Computed properties of ScLuAl2S6 (P21/c)

This crystal was built from YLuAl2O6 (P21/c; itself made from LaLuO3 by substitution) by replacing Y by Sc, then replacing O by S.

VASP relaxed the cell in r2SCAN, with PBE PAW potentials (Al, S, Sc_sv, Lu), a 520 eV cutoff, Gaussian smearing of 0.02 eV. That geometry also served for the hybrid HSE06 (VASP). A copy was also relaxed with PBEsol (GPAW) and the machine-learned potential SevenNet-0.

Computing times, on virtual CPUs of a shared Intel Xeon server
Method | k-points | One run
r2SCAN (VASP) | 2×3×3 | not given
r2SCAN (GPAW) | 2×3×3 | 14 min on 8 CPUs
PBEsol (GPAW) | 2×3×3 | 6.1 min on 8 CPUs
SCAN (VASP) | 2×3×3 | not given
HSE06 (VASP) | 1×2×2 | not given
SevenNet-0 | n/a | under 1 s on 1 CPU
One run is the wall time to compute the 20-atom cell from scratch, at fixed geometry with those k-points, plus any analysis of its bands, orbitals and charges, which differs between methods.

The formation energy's elemental references include the S8 molecule.

Property | r2SCAN | HSE06 | PBEsol | SevenNet-0
Band gap (eV) | 1.24 | 1.94 | 0.79 | n/a
Formation energy (eV/atom) | −1.597 | n/a | −1.418 | −1.390
Volume per atom (Å³) | 20.07 | n/a | 19.55 | 20.22
Bulk modulus (GPa) | n/a | n/a | n/a | 70
Harmonic-mean electron mass (m_e) | 1.339 | n/a | 1.377 | n/a
Harmonic-mean hole mass (m_e) | 0.69 | n/a | 0.56 | n/a

In r2SCAN the gap is indirect; the valence edge is mainly S p; the conduction edge is mainly Sc d.

At 0 K, SevenNet-0 finds no imaginary vibration in a supercell of 80 atoms.

{"space_group": "P21/c (No. 14)", "abc_angstrom": [9.511, 6.48, 6.627], "angles": [90, 100.71, 90], "sites": [["S", "4e", 0.0512, 0.15, 0.1739], ["S", "4e", 0.3908, 0.1399, 0.1258], ["S", "4e", 0.2541, 0.6338, 0.1449], ["Al", "4e", 0.8009, 0.0495, 0.0108], ["Sc", "2c", 0, 0, 0.5], ["Lu", "2d", 0.5, 0, 0.5]]}

Lu has 6 S at 2.66 to 2.82 Å; Sc has 6 S at 2.50 to 2.58 Å; Al has 5 S at 2.24 to 2.51 Å.